ScPd2Sb (Fm-3m)

This crystal was modelled from YPd2Sb (Fm-3m) by replacing Y by Sc.

Method
We optimised the atoms and lattice with plane-wave r2SCAN in our DFT code, keeping the symmetry. We then ran G0W0@PBEsol (VASP) and RPA@r2SCAN (VASP) on the result. For comparison we relaxed it with PBEsol (our DFT code).

Computing times, on virtual CPUs of a shared AMD EPYC server
Method | k-points | One run
r2SCAN (our DFT code) | 9×9×9 | 21 s on 1 CPU
r2SCAN (VASP) | 9×9×9 | not given
PBEsol (our DFT code) | 9×9×9 | 14 s on 1 CPU
rSCAN (GPAW) | 9×9×9 | not given
mBEEF (VASP) | 9×9×9 | not given
sX-LDA (VASP) | 8×8×8 | not given
HSE06 (our DFT code) | 7×7×7 | 43 s on 2 CPUs
G0W0@PBEsol (VASP) | 8×8×8 | not given
RPA@r2SCAN (VASP) | n/a | not given
One run is the wall time to compute the 4-atom cell from scratch, at fixed geometry with those k-points, plus any analysis of its bands, orbitals and charges, which differs between methods. sX-LDA (VASP) takes its exact exchange from every second k-point along each axis. G0W0@PBEsol (VASP) takes its exchange and screening from every second k-point along each axis. The RPA's time for a cell covers about twenty starts of its program, on the primitive cell and several k-meshes, which count as one run.

A machine-learned potential finds that this structure, once disturbed, distorts and gains at least 13 meV per atom. The RPA's numerical error is about 5 meV per atom in a crystal with a clear gap and 15 in one without, or at times three times that, so it doesn't resolve smaller differences. The Fermi velocity is from interpolated bands, which at times puts it 10 to 20% too low. The density of states is a broadened average over interpolated bands, and can be 20% or more from the value at the Fermi level itself.

Properties
Property | Method and value
Formation energy (eV/atom) | r2SCAN gives −0.863, PBEsol gives −0.849, RPA@r2SCAN gives −0.899
Volume per atom (Å³) | r2SCAN gives 17.71, PBEsol gives 17.31
Density of states at E_F (states/eV per atom) | r2SCAN gives 0.31, G0W0@PBEsol gives 0.25, PBEsol gives 0.34
Highest phonon at Γ (cm⁻¹) | PBEsol gives 195
Mean Fermi velocity (10⁵ m/s) | r2SCAN gives 4.9, G0W0@PBEsol gives 5.8, PBEsol gives 4.7

It has no band gap in r2SCAN, and the states at the Fermi level are mainly Sc d and Pd d. It has none in sX-LDA or HSE06 either.

Stability
At 0 K, r2SCAN finds it unstable against strain.

Structure
data_ScPd2Sb
_symmetry_space_group_name_H-M 'Fm-3m'
_symmetry_Int_Tables_number 225
_cell_length_a 6.568
_cell_length_b 6.568
_cell_length_c 6.568
_cell_angle_alpha 90
_cell_angle_beta 90
_cell_angle_gamma 90
loop_
_atom_site_label
_atom_site_fract_x
_atom_site_fract_y
_atom_site_fract_z
Sc1 0 0 0
Pd1 0.25 0.25 0.25
Sb1 0 0 0.5